Relaxed structures: TeO3

In TeO3, one Te atom in 8 was replaced by W or Ir. All runs used one cell of 32 atoms, in which the atoms and the lattice relaxed.

TeO3 (R-3c), relaxed in PBEsol (GPAW):
{"group": "R-3c", "cell": {"a": 4.943, "c": 13.07}, "sites": [["O", "18e", 0, 0.3602, 0.75], ["Te", "6b", 0, 0, 0]]}

TeO3 (R-3c), relaxed in LDA (VASP):
{"group": "R-3c", "cell": {"a": 4.902, "c": 13.081}, "sites": [["O", "18e", 0, 0.3552, 0.75], ["Te", "6b", 0, 0, 0]]}

TeO3 (R-3c), relaxed in r2SCANh (VASP):
{"group": "R-3c", "cell": {"a": 4.913, "c": 12.979}, "sites": [["O", "18e", 0, 0.3681, 0.75], ["Te", "6b", 0, 0, 0]]}

W substituting for Te in TeO3 (R-3c), 1 in 8, relaxed in HSE06 (VASP):
{"group": "R-3", "cell": {"a": 9.964, "c": 13.002}, "sites": [["O", "18f", 0.0003, 0.3122, 0.2492], ["O", "18f", 0.0008, 0.1881, 0.7492], ["O", "18f", 0.0211, 0.8545, 0.9167], ["O", "18f", 0.0283, 0.1677, 0.4169], ["Te", "3a", 0, 0, 0], ["Te", "9d", 0, 0.5, 0.5], ["Te", "9e", 0, 0.5, 0], ["W", "3b", 0, 0, 0.5]]}

W substituting for Te in TeO3 (R-3c), 1 in 8, relaxed in PBEsol (GPAW):
{"group": "R-3", "cell": {"a": 9.933, "c": 13.077}, "sites": [["O", "18f", 0.0006, 0.3189, 0.2489], ["O", "18f", 0.001, 0.1816, 0.7489], ["O", "18f", 0.0146, 0.848, 0.9167], ["O", "18f", 0.0231, 0.1673, 0.4173], ["Te", "3a", 0, 0, 0], ["Te", "9d", 0, 0.5, 0.5], ["Te", "9e", 0, 0.5, 0], ["W", "3b", 0, 0, 0.5]]}

W substituting for Te in TeO3 (R-3c), 1 in 8, relaxed in r2SCAN (VASP):
{"group": "R-3", "cell": {"a": 9.921, "c": 13.076}, "sites": [["O", "18f", 0.0007, 0.3168, 0.2489], ["O", "18f", 0.001, 0.1838, 0.749], ["O", "18f", 0.0169, 0.8503, 0.9167], ["O", "18f", 0.0236, 0.1677, 0.4168], ["Te", "3a", 0, 0, 0], ["Te", "9d", 0, 0.5, 0.5], ["Te", "9e", 0, 0.5, 0], ["W", "3b", 0, 0, 0.5]]}

W substituting for Te in TeO3 (R-3c), 1 in 8, relaxed in SG4 (VASP):
{"group": "R-3", "cell": {"a": 9.985, "c": 13.13}, "sites": [["O", "18f", 0.0004, 0.3186, 0.2492], ["O", "18f", 0.0008, 0.1817, 0.7491], ["O", "18f", 0.0146, 0.8481, 0.9167], ["O", "18f", 0.0237, 0.1671, 0.4175], ["Te", "3a", 0, 0, 0], ["Te", "9d", 0, 0.5, 0.5], ["Te", "9e", 0, 0.5, 0], ["W", "3b", 0, 0, 0.5]]}

W substituting for Te in TeO3 (R-3c), 1 in 8, relaxed in LDA (VASP):
{"group": "R-3", "cell": {"a": 9.846, "c": 13.084}, "sites": [["O", "18f", 0.0007, 0.3217, 0.2488], ["O", "18f", 0.0011, 0.1789, 0.7489], ["O", "18f", 0.0119, 0.8453, 0.9167], ["O", "18f", 0.0199, 0.1672, 0.4173], ["Te", "3a", 0, 0, 0], ["Te", "9d", 0, 0.5, 0.5], ["Te", "9e", 0, 0.5, 0], ["W", "3b", 0, 0, 0.5]]}

W substituting for Te in TeO3 (R-3c), 1 in 8, relaxed in r2SCANh (VASP):
{"group": "R-3", "cell": {"a": 9.876, "c": 13.0}, "sites": [["O", "18f", 0.0007, 0.3151, 0.2489], ["O", "18f", 0.0009, 0.1855, 0.7491], ["O", "18f", 0.0188, 0.8521, 0.9168], ["O", "18f", 0.0245, 0.1679, 0.4166], ["Te", "3a", 0, 0, 0], ["Te", "9d", 0, 0.5, 0.5], ["Te", "9e", 0, 0.5, 0], ["W", "3b", 0, 0, 0.5]]}

Ir substituting for Te in TeO3 (R-3c), 1 in 8, spin-polarized, relaxed in HSE06 (VASP):
{"group": "R-3", "cell": {"a": 9.88, "c": 13.0}, "sites": [["Ir", "3b", 0, 0, 0.5], ["O", "18f", 0.001, 0.1852, 0.7492], ["O", "18f", 0.001, 0.3157, 0.2488], ["O", "18f", 0.0173, 0.1672, 0.4168], ["O", "18f", 0.0191, 0.8523, 0.9168], ["Te", "3a", 0, 0, 0], ["Te", "9d", 0, 0.5, 0.5], ["Te", "9e", 0, 0.5, 0]]}

Ir substituting for Te in TeO3 (R-3c), 1 in 8, spin-polarized, relaxed in PBEsol (GPAW):
{"group": "R-3", "cell": {"a": 9.857, "c": 13.076}, "sites": [["Ir", "3b", 0, 0, 0.5], ["O", "18f", 0.0011, 0.3222, 0.2484], ["O", "18f", 0.0016, 0.1791, 0.7489], ["O", "18f", 0.0122, 0.1661, 0.4172], ["O", "18f", 0.0127, 0.846, 0.9168], ["Te", "3a", 0, 0, 0], ["Te", "9d", 0, 0.5, 0.5], ["Te", "9e", 0, 0.5, 0]]}

Ir substituting for Te in TeO3 (R-3c), 1 in 8, spin-polarized, relaxed in r2SCAN (VASP):
{"group": "R-3", "cell": {"a": 9.851, "c": 13.076}, "sites": [["Ir", "3b", 0, 0, 0.5], ["O", "18f", 0.0013, 0.1814, 0.7491], ["O", "18f", 0.0013, 0.3199, 0.2485], ["O", "18f", 0.0131, 0.1673, 0.4166], ["O", "18f", 0.0154, 0.8485, 0.9169], ["Te", "3a", 0, 0, 0], ["Te", "9d", 0, 0.5, 0.5], ["Te", "9e", 0, 0.5, 0]]}

Ir substituting for Te in TeO3 (R-3c), 1 in 8, spin-polarized, relaxed in LDA (VASP):
{"group": "R-3", "cell": {"a": 9.769, "c": 13.087}, "sites": [["Ir", "3b", 0, 0, 0.5], ["O", "18f", 0.0013, 0.3251, 0.2483], ["O", "18f", 0.0017, 0.1765, 0.7488], ["O", "18f", 0.0092, 0.166, 0.4172], ["O", "18f", 0.01, 0.8433, 0.9168], ["Te", "3a", 0, 0, 0], ["Te", "9d", 0, 0.5, 0.5], ["Te", "9e", 0, 0.5, 0]]}

Ir substituting for Te in TeO3 (R-3c), 1 in 8, spin-polarized, relaxed in r2SCANh (VASP):
{"group": "R-3", "cell": {"a": 9.806, "c": 12.998}, "sites": [["Ir", "3b", 0, 0, 0.5], ["O", "18f", 0.0011, 0.1831, 0.7492], ["O", "18f", 0.0013, 0.318, 0.2485], ["O", "18f", 0.0144, 0.1675, 0.4165], ["O", "18f", 0.0172, 0.8504, 0.9169], ["Te", "3a", 0, 0, 0], ["Te", "9d", 0, 0.5, 0.5], ["Te", "9e", 0, 0.5, 0]]}
